Computed properties of HfZr3Pt2N2 (P3m1)

HfZr3Pt2N2 was modelled from HfZr3Sn2N2 (P3m1) by replacing Sn by Pt.

Structure relaxed by r2SCAN in our DFT code. Also run on that structure: the hybrid HSE06 (our DFT code). Relaxed separately: PBEsol (our DFT code) and the machine-learned potential MACE-MPA-0.

Computing times, on virtual CPUs of a shared AMD EPYC server
Method | k-points | One run
r2SCAN (our DFT code) | 14×14×3 | 82 s on 1 CPU
PBEsol (our DFT code) | 14×14×3 | 46 s on 1 CPU
mBEEF (VASP) | 14×14×3 | not given
r2SCAN+rVV10 (VASP) | 14×14×3 | not given
HSE06 (our DFT code) | 11×11×3 | 47 s on 8 CPUs
HISS (our DFT code) | 11×11×3 | 48 s on 8 CPUs
MACE-MPA-0 | n/a | under 1 s on 1 CPU
One run is the wall time to compute the 8-atom cell from scratch, at fixed geometry with those k-points, plus any analysis of its bands, orbitals and charges, which differs between methods.

HSE06 tends to make a metal's bands too wide and its moments too large, so a GGA is often nearer to measurement. The density of states is a broadened average over interpolated bands, and can be 20% or more from the value at the Fermi level itself.

The crystal is trigonal, P3m1 (No. 156), with a = 3.275 Å, c = 13.544 Å. Its sites are N 1c (2/3, 1/3, 0.4150), 1c (2/3, 1/3, 0.9185); Zr 1a (0, 0, 0.3201), 1b (1/3, 2/3, 0.5102), 1b (1/3, 2/3, 0.8191); Pt 1a (0, 0, 2/3), 1b (1/3, 2/3, 0.1613); Hf 1a (0, 0, 0.0120).

Formation energy (eV/atom): r2SCAN gives −1.322, PBEsol gives −1.283, MACE-MPA-0 gives −1.252
Volume per atom (Å³): r2SCAN gives 15.72, PBEsol gives 15.29, MACE-MPA-0 gives 15.78
Bulk modulus (GPa): PBEsol gives 199, MACE-MPA-0 gives 158
Density of states at E_F (states/eV per atom): r2SCAN gives 0.71, HSE06 gives 0.60, PBEsol gives 0.79
Shear modulus (GPa): PBEsol gives 59, MACE-MPA-0 gives 53
Debye temperature from elasticity (K): PBEsol gives 302, MACE-MPA-0 gives 287
Highest phonon at Γ (cm⁻¹): PBEsol gives 501, MACE-MPA-0 gives 361

It has no band gap in r2SCAN. It has none in HSE06 or HISS either.

At 0 K, PBEsol finds an imaginary vibration in a supercell of 400 atoms, which may only come from too few k-points.